Relaxed structures: NpSbSe

In NpSbSe, one Se atom in 8 was replaced by As, Br or I. All runs used one cell of 24 atoms, in which the atoms and the lattice relaxed.

As substituting for Se in NpSbSe (P4/nmm), 1 in 8, spin-polarized, relaxed in PBEsol:
{"group": "I4mm", "cell": {"a": 8.202, "c": 16.83}, "sites": [["As", "2a", 0, 0, 0.4282], ["Np", "2a", 0, 0, 0.1008], ["Np", "2a", 0, 0, 0.5986], ["Np", "4b", 0, 0.5, 0.1006], ["Np", "8c", 0.2484, 0.2484, 0.3999], ["Sb", "8d", 0, 0.2499, 0.2505], ["Sb", "8d", 0, 0.25, 0.7498], ["Se", "2a", 0, 0, 0.931], ["Se", "4b", 0, 0.5, 0.4305], ["Se", "8c", 0.2499, 0.2499, 0.0696]]}

As substituting for Se in NpSbSe (P4/nmm), 1 in 8, spin-polarized, relaxed in r2SCAN:
{"group": "I4mm", "cell": {"a": 8.392, "c": 17.895}, "sites": [["As", "2a", 0, 0, 0.4316], ["Np", "2a", 0, 0, 0.102], ["Np", "2a", 0, 0, 0.5979], ["Np", "4b", 0, 0.5, 0.1031], ["Np", "8c", 0.2471, 0.2471, 0.3991], ["Sb", "8d", 0, 0.2493, 0.7497], ["Sb", "8d", 0, 0.2498, 0.2504], ["Se", "2a", 0, 0, 0.9352], ["Se", "4b", 0, 0.5, 0.4349], ["Se", "8c", 0.2497, 0.2497, 0.5652]]}

Br substituting for Se in NpSbSe (P4/nmm), 1 in 8, spin-polarized, relaxed in PBEsol:
{"group": "I4mm", "cell": {"a": 8.236, "c": 16.935}, "sites": [["Br", "2a", 0, 0, 0.4326], ["Np", "2a", 0, 0, 0.1016], ["Np", "2a", 0, 0, 0.6057], ["Np", "4b", 0, 0.5, 0.1006], ["Np", "8c", 0.2449, 0.2449, 0.8981], ["Sb", "8d", 0, 0.2499, 0.2502], ["Sb", "8d", 0, 0.2504, 0.7499], ["Se", "2a", 0, 0, 0.9307], ["Se", "4b", 0, 0.5, 0.4306], ["Se", "8c", 0.2491, 0.2491, 0.5686]]}

I substituting for Se in NpSbSe (P4/nmm), 1 in 8, spin-polarized, relaxed in PBEsol:
{"group": "I4mm", "cell": {"a": 8.264, "c": 17.023}, "sites": [["I", "2a", 0, 0, 0.4314], ["Np", "2a", 0, 0, 0.1025], ["Np", "2a", 0, 0, 0.6092], ["Np", "4b", 0, 0.5, 0.1003], ["Np", "8c", 0.2407, 0.2407, 0.8974], ["Sb", "8d", 0, 0.2505, 0.2501], ["Sb", "8d", 0, 0.2509, 0.75], ["Se", "2a", 0, 0, 0.9315], ["Se", "4b", 0, 0.5, 0.4305], ["Se", "8c", 0.2494, 0.2494, 0.5684]]}
